Crystal record: MgAg2NiF7 (Imma)

The starting structure is that of Na2MgAlF7 (Ima2), with Al replaced by Ni, and Na replaced by Ag.

Method
VASP relaxed the atoms and the lattice in PBE+U, with PBE PAW potentials (F, Mg, Ni_pv, Ag), a 520 eV cutoff, Gaussian smearing of 0.05 eV, U = 6.2 eV on Ni d and 4×4×4 k-points along the computed cell's own vectors. r2SCAN was run once at that geometry, with no U, from the same starting spins. The spins are collinear and spin–orbit coupling is left out, so no moment has an orbital part. An atom's moment is the part within a sphere round it, so the atoms' moments needn't add up to the cell's. In a test, such moments on V to Ni lay typically 0.2 to 0.4 μB from measured ordered moments. In a test, a search of spin orders like the one below ended with antiparallel spins for three in four known antiferromagnets, and with parallel ones for seven in eight ferromagnets.

Computing times, on virtual CPUs of a shared server
Method | k-points | Work | Runs | Total CPU time
PBE+U (VASP) | 4×4×4 | 1 cell of 22 atoms, relaxed | 14 | 19 h
r2SCAN (VASP) | 4×4×4 | 1 cell of 22 atoms, fixed geometry | 1 | 2.9 h
A total includes any relaxation, mostly from another method's geometry, and further runs for band edges, spin states, other properties or references, whose cells and meshes can differ.

In a metal, r2SCAN tends to overstate moments. The PBE+U formation energy is against the pure elements, each relaxed by the same method but with no U on Ni. It includes the fitted corrections of Wang et al. (2021) that the Materials Project uses: −0.462 eV for each F and −2.541 eV for each Ni. In a test on known compounds, such values lay typically 0.05 eV per atom from measured enthalpies, and over 0.18 in one case of ten. It doesn't show whether the crystal is stable against other compounds.

Structure
The crystal is orthorhombic (Imma). Its 22-atom cell in POSCAR format:
MgAg2NiF7
1.0
-5.3248 3.7103 3.6345
5.3248 -3.7103 3.6345
5.3248 3.7103 -3.6345
F Mg Ni Ag
14 2 2 4
Direct
0.5585 0.0002 0.3237
0.6765 0.2348 0.6763
0.6765 0.5002 0.9417
0.5585 0.7348 0.0583
0.1462 0.588 0.3237
0.2642 0.8225 0.6763
0.2642 0.088 0.9417
0.1462 0.3225 0.0583
0.0779 0.6614 0.9165
0.7448 0.1614 0.0835
0.6617 0.5034 0.3424
0.161 0.3193 0.6576
0.161 0.0034 0.3417
0.6617 0.8193 0.6583
0.9114 0.4114 0
0.4114 0.9114 0
0.4114 0.4114 0
0.4114 0.9114 0.5
0.9114 0.9114 0.5
0.4114 0.4114 0.5
0.9114 0.9114 0
0.9114 0.4114 0.5

Spin moments in μB, in the same order of atoms:
PBE+U: −0.05 −0.05 0.05 0.05 −0.05 −0.05 0.05 0.05 0.00 0.00 −0.08 −0.08 0.08 0.08 0.00 0.00 1.84 −1.84 0.00 0.00 0.47 −0.47
r2SCAN: −0.07 −0.07 0.07 0.07 −0.07 −0.07 0.07 0.07 0.00 0.00 −0.05 −0.05 0.06 0.06 0.00 0.00 1.82 −1.82 0.00 0.00 0.47 −0.48

Results
Property | Method and value
Net spin moment of the 22-atom cell | PBE+U gives 0.00 μB, r2SCAN gives 0.00 μB
Formation energy | PBE+U gives −2.295 eV/atom
Volume | PBE+U gives 13.06 Å³ per atom

In PBE+U the state given has antiparallel spins that cancel, and no gap or one of under 0.1 eV. Its spins started with sizes of 3 μB on Ni. The crystal was first relaxed from a start with parallel spins, and one other pattern of signs was then tried at that geometry. That lay 76 meV per atom of Ni below the first state, so it was relaxed in its turn and is the one given. The first had parallel spins, with a net moment of 4.13 μB for this cell. An order that wasn't tried may lie lower. The relaxation kept the symmetry of the atoms and their starting spins. Any distortions of under 0.02 Å were then averaged out. The crystal started in the space group Ima2 and ended in Imma. That change may belong to this one state at 0 K, and need not be seen in a sample.